Relaxed structures: Cs4RuO4

Films of Cs4RuO4 with (001) faces were cut to different thicknesses. Each has the bulk's composition, and bare surfaces. Indices refer to the conventional cell of the ordered crystal (I4/m). The in-plane lattice was held at the bulk's, and all atoms relaxed.

Cs4RuO4 (I4/m), spin-polarized, not the ground state, relaxed in r2SCAN+D3(BJ)-ATM:
{"group": "I4/m", "cell": {"a": 8.578, "c": 5.913}, "sites": [["Cs", "8h", 0.106, 0.2967, 0.5], ["O", "8h", 0.0666, 0.2109, 0], ["Ru", "2a", 0, 0, 0]]}

The (001) surface of Cs4RuO4 (I4/m), 5.9 Å film, spin-polarized, not the ground state, relaxed in HSE06:
18
Lattice="8.6957 0 0 0 8.6957 0 0 0 15.9442" pbc="T T F"
Cs 6.032 1.203 6.293
Cs 1.203 2.664 6.293
Cs 7.493 6.032 6.293
Cs 2.664 7.493 6.293
O 3.815 2.545 6.97
O 6.151 3.815 6.97
Ru 4.348 4.348 6.986
O 2.545 4.881 6.97
O 4.881 6.151 6.97
Ru 0 0 8.958
O 6.893 0.533 8.974
O 0.533 1.803 8.974
O 8.163 6.893 8.974
O 1.803 8.163 8.974
Cs 3.145 1.684 9.651
Cs 7.012 3.145 9.651
Cs 1.684 5.551 9.651
Cs 5.551 7.012 9.651

The (001) surface of Cs4RuO4 (I4/m), 5.9 Å film, spin-polarized, not the ground state, relaxed in PBEsol:
18
Lattice="8.5189 0 0 0 8.5189 0 0 0 15.9442" pbc="T T F"
Cs 5.919 1.122 6.305
Cs 1.122 2.6 6.305
Cs 7.397 5.919 6.305
Cs 2.6 7.397 6.305
O 3.715 2.451 6.966
O 6.068 3.715 6.966
Ru 4.259 4.259 6.994
O 2.451 4.804 6.966
O 4.804 6.068 6.966
Ru 0 0 8.95
O 6.71 0.545 8.978
O 0.545 1.808 8.978
O 7.974 6.71 8.978
O 1.808 7.974 8.978
Cs 3.137 1.66 9.639
Cs 6.859 3.137 9.639
Cs 1.66 5.382 9.639
Cs 5.382 6.859 9.639

The (001) surface of Cs4RuO4 (I4/m), 5.9 Å film, spin-polarized, not the ground state, relaxed in r2SCAN:
18
Lattice="8.6318 0 0 0 8.6318 0 0 0 15.9442" pbc="T T F"
Cs 5.99 1.121 6.3
Cs 1.121 2.642 6.3
Cs 7.511 5.99 6.3
Cs 2.642 7.511 6.3
O 3.763 2.502 6.936
O 6.129 3.763 6.936
O 2.502 4.869 6.936
O 4.869 6.129 6.936
Ru 4.316 4.316 6.953
Ru 0 0 8.992
O 6.818 0.553 9.008
O 0.553 1.813 9.008
O 8.079 6.818 9.008
O 1.813 8.079 9.008
Cs 3.195 1.674 9.645
Cs 6.958 3.195 9.645
Cs 1.674 5.437 9.645
Cs 5.437 6.958 9.645

The (001) surface of Cs4RuO4 (I4/m), 5.9 Å film, spin-polarized, not the ground state, relaxed in r2SCAN+D3(BJ)-ATM:
18
Lattice="8.5785 0 0 0 8.5785 0 0 0 15.9442" pbc="T T F"
Cs 5.955 1.088 6.3
Cs 1.088 2.623 6.3
Cs 7.49 5.955 6.3
Cs 2.623 7.49 6.3
O 3.733 2.477 6.926
O 6.101 3.733 6.926
Ru 4.289 4.289 6.941
O 2.477 4.846 6.926
O 4.846 6.101 6.926
Ru 0 0 9.003
O 6.766 0.557 9.018
O 0.557 1.812 9.018
O 8.022 6.766 9.018
O 1.812 8.022 9.018
Cs 3.201 1.666 9.644
Cs 6.913 3.201 9.644
Cs 1.666 5.378 9.644
Cs 5.378 6.913 9.644

The (001) surface of Cs4RuO4 (I4/m), 8.8 Å film, spin-polarized, not the ground state, relaxed in HSE06:
27
Lattice="8.6957 0 0 0 8.6957 0 0 0 18.8883" pbc="T T F"
Cs 6.07 1.162 6.359
Cs 1.162 2.626 6.359
Cs 7.534 6.07 6.359
Cs 2.626 7.534 6.359
O 3.82 2.538 6.587
O 6.158 3.82 6.587
Ru 4.348 4.348 6.58
O 2.538 4.876 6.587
O 4.876 6.158 6.587
Ru 0 0 9.444
O 6.904 0.586 9.444
Cs 3.364 1.715 9.444
O 0.586 1.792 9.444
Cs 6.981 3.364 9.444
Cs 1.715 5.332 9.444
O 8.11 6.904 9.444
Cs 5.332 6.981 9.444
O 1.792 8.11 9.444
O 3.82 2.538 12.301
O 6.158 3.82 12.301
Ru 4.348 4.348 12.308
O 2.538 4.876 12.301
O 4.876 6.158 12.301
Cs 6.07 1.162 12.529
Cs 1.162 2.626 12.529
Cs 7.534 6.07 12.529
Cs 2.626 7.534 12.529

The (001) surface of Cs4RuO4 (I4/m), 8.8 Å film, spin-polarized, not the ground state, relaxed in PBEsol:
27
Lattice="8.5189 0 0 0 8.5189 0 0 0 18.8883" pbc="T T F"
Cs 5.953 1.073 6.43
Cs 1.073 2.566 6.43
Cs 7.446 5.953 6.43
Cs 2.566 7.446 6.43
O 3.717 2.446 6.617
O 6.073 3.717 6.617
Ru 4.259 4.259 6.622
O 2.446 4.802 6.617
O 4.802 6.073 6.617
Ru 0 0 9.444
O 6.72 0.594 9.444
Cs 3.352 1.696 9.444
O 0.594 1.799 9.444
Cs 6.823 3.352 9.444
Cs 1.696 5.167 9.444
O 7.925 6.72 9.444
Cs 5.167 6.823 9.444
O 1.799 7.925 9.444
O 3.717 2.446 12.272
O 6.073 3.717 12.272
Ru 4.259 4.259 12.267
O 2.446 4.802 12.272
O 4.802 6.073 12.272
Cs 5.953 1.073 12.458
Cs 1.073 2.566 12.458
Cs 7.446 5.953 12.458
Cs 2.566 7.446 12.458

The (001) surface of Cs4RuO4 (I4/m), 8.8 Å film, spin-polarized, not the ground state, relaxed in r2SCAN:
27
Lattice="8.6318 0 0 0 8.6318 0 0 0 18.8883" pbc="T T F"
Cs 6.019 1.077 6.405
Cs 1.077 2.613 6.405
Cs 7.555 6.019 6.405
Cs 2.613 7.555 6.405
O 3.763 2.498 6.591
O 6.134 3.763 6.591
Ru 4.316 4.316 6.586
O 2.498 4.869 6.591
O 4.869 6.134 6.591
Ru 0 0 9.444
O 6.828 0.598 9.444
Cs 3.404 1.713 9.444
O 0.598 1.804 9.444
Cs 6.919 3.404 9.444
Cs 1.713 5.228 9.444
O 8.033 6.828 9.444
Cs 5.228 6.919 9.444
O 1.804 8.033 9.444
O 3.763 2.498 12.298
O 6.134 3.763 12.298
Ru 4.316 4.316 12.303
O 2.498 4.869 12.298
O 4.869 6.134 12.298
Cs 6.019 1.077 12.484
Cs 1.077 2.613 12.484
Cs 7.555 6.019 12.484
Cs 2.613 7.555 12.484

The (001) surface of Cs4RuO4 (I4/m), 8.8 Å film, spin-polarized, not the ground state, relaxed in r2SCAN+D3(BJ)-ATM:
27
Lattice="8.5785 0 0 0 8.5785 0 0 0 18.8883" pbc="T T F"
Cs 5.983 1.045 6.412
Cs 1.045 2.595 6.412
Cs 7.533 5.983 6.412
Cs 2.595 7.533 6.412
O 3.732 2.473 6.59
O 6.105 3.732 6.59
Ru 4.289 4.289 6.585
O 2.473 4.847 6.59
O 4.847 6.105 6.59
Ru 0 0 9.444
O 6.776 0.599 9.444
Cs 3.403 1.705 9.444
O 0.599 1.803 9.444
Cs 6.873 3.403 9.444
Cs 1.705 5.176 9.444
O 7.979 6.776 9.444
Cs 5.176 6.873 9.444
O 1.803 7.979 9.444
O 3.732 2.473 12.298
O 6.105 3.732 12.298
Ru 4.289 4.289 12.303
O 2.473 4.847 12.298
O 4.847 6.105 12.298
Cs 5.983 1.045 12.476
Cs 1.045 2.595 12.476
Cs 7.533 5.983 12.476
Cs 2.595 7.533 12.476

The (001) surface of Cs4RuO4 (I4/m), 11.8 Å film, spin-polarized, not the ground state, relaxed in HSE06:
36
Lattice="8.6957 0 0 0 8.6957 0 0 0 21.8325" pbc="T T F"
Cs 6.068 1.161 6.288
Cs 1.161 2.627 6.288
Cs 7.534 6.068 6.288
Cs 2.627 7.534 6.288
O 3.821 2.54 6.671
O 6.156 3.821 6.671
Ru 4.348 4.348 6.669
O 2.54 4.875 6.671
O 4.875 6.156 6.671
Ru 0 0 9.166
O 6.896 0.562 9.171
O 0.562 1.8 9.171
O 8.134 6.896 9.171
O 1.8 8.134 9.171
Cs 3.323 1.741 9.461
Cs 6.955 3.323 9.461
Cs 1.741 5.373 9.461
Cs 5.373 6.955 9.461
Cs 6.089 1.025 12.371
Cs 1.025 2.607 12.371
Cs 7.671 6.089 12.371
Cs 2.607 7.671 12.371
O 3.786 2.548 12.662
O 6.148 3.786 12.662
Ru 4.348 4.348 12.666
O 2.548 4.91 12.662
O 4.91 6.148 12.662
Ru 0 0 15.163
O 6.888 0.527 15.161
O 0.527 1.808 15.161
O 8.169 6.888 15.161
O 1.808 8.169 15.161
Cs 3.186 1.721 15.545
Cs 6.975 3.186 15.545
Cs 1.721 5.509 15.545
Cs 5.509 6.975 15.545

The (001) surface of Cs4RuO4 (I4/m), 11.8 Å film, spin-polarized, not the ground state, relaxed in PBEsol:
36
Lattice="8.5189 0 0 0 8.5189 0 0 0 21.8325" pbc="T T F"
Cs 5.95 1.076 6.378
Cs 1.076 2.569 6.378
Cs 7.443 5.95 6.378
Cs 2.569 7.443 6.378
O 3.718 2.447 6.736
O 6.072 3.718 6.736
Ru 4.259 4.259 6.747
O 2.447 4.801 6.736
O 4.801 6.072 6.736
Ru 0 0 9.21
O 6.713 0.57 9.216
O 0.57 1.806 9.216
O 7.949 6.713 9.216
O 1.806 7.949 9.216
Cs 3.31 1.722 9.509
Cs 6.797 3.31 9.509
Cs 1.722 5.209 9.509
Cs 5.209 6.797 9.509
Cs 5.981 0.949 12.323
Cs 0.949 2.538 12.323
Cs 7.57 5.981 12.323
Cs 2.538 7.57 12.323
O 3.69 2.453 12.617
O 6.066 3.69 12.617
Ru 4.259 4.259 12.622
O 2.453 4.829 12.617
O 4.829 6.066 12.617
Ru 0 0 15.086
O 6.706 0.541 15.096
O 0.541 1.813 15.096
O 7.977 6.706 15.096
O 1.813 7.977 15.096
Cs 3.184 1.691 15.454
Cs 6.828 3.184 15.454
Cs 1.691 5.335 15.454
Cs 5.335 6.828 15.454

The (001) surface of Cs4RuO4 (I4/m), 11.8 Å film, spin-polarized, not the ground state, relaxed in r2SCAN:
36
Lattice="8.6318 0 0 0 8.6318 0 0 0 21.8325" pbc="T T F"
Cs 6.016 1.076 6.345
Cs 1.076 2.615 6.345
Cs 7.555 6.016 6.345
Cs 2.615 7.555 6.345
O 3.764 2.499 6.684
O 6.132 3.764 6.684
Ru 4.316 4.316 6.683
O 2.499 4.868 6.684
O 4.868 6.132 6.684
Ru 0 0 9.219
O 6.821 0.575 9.225
O 0.575 1.811 9.225
O 8.057 6.821 9.225
O 1.811 8.057 9.225
Cs 3.368 1.74 9.491
Cs 6.892 3.368 9.491
Cs 1.74 5.264 9.491
Cs 5.264 6.892 9.491
Cs 6.056 0.948 12.341
Cs 0.948 2.576 12.341
Cs 7.684 6.056 12.341
Cs 2.576 7.684 12.341
O 3.741 2.505 12.607
O 6.127 3.741 12.607
Ru 4.316 4.316 12.613
O 2.505 4.891 12.607
O 4.891 6.127 12.607
Ru 0 0 15.15
O 6.815 0.552 15.149
O 0.552 1.816 15.149
O 8.08 6.815 15.149
O 1.816 8.08 15.149
Cs 3.24 1.7 15.487
Cs 6.931 3.24 15.487
Cs 1.7 5.392 15.487
Cs 5.392 6.931 15.487

The (001) surface of Cs4RuO4 (I4/m), 11.8 Å film, spin-polarized, not the ground state, relaxed in r2SCAN+D3(BJ)-ATM:
36
Lattice="8.5785 0 0 0 8.5785 0 0 0 21.8325" pbc="T T F"
Cs 5.979 1.045 6.359
Cs 1.045 2.599 6.359
Cs 7.533 5.979 6.359
Cs 2.599 7.533 6.359
O 3.732 2.475 6.689
O 6.104 3.732 6.689
Ru 4.289 4.289 6.689
O 2.475 4.846 6.689
O 4.846 6.104 6.689
Ru 0 0 9.233
O 6.769 0.578 9.238
O 0.578 1.809 9.238
O 8.001 6.769 9.238
O 1.809 8.001 9.238
Cs 3.369 1.731 9.5
Cs 6.848 3.369 9.5
Cs 1.731 5.21 9.5
Cs 5.21 6.848 9.5
Cs 6.02 0.921 12.333
Cs 0.921 2.558 12.333
Cs 7.658 6.02 12.333
Cs 2.558 7.658 12.333
O 3.712 2.48 12.594
O 6.098 3.712 12.594
Ru 4.289 4.289 12.6
O 2.48 4.867 12.594
O 4.867 6.098 12.594
Ru 0 0 15.144
O 6.764 0.557 15.143
O 0.557 1.814 15.143
O 8.022 6.764 15.143
O 1.814 8.022 15.143
Cs 3.244 1.69 15.473
Cs 6.888 3.244 15.473
Cs 1.69 5.334 15.473
Cs 5.334 6.888 15.473
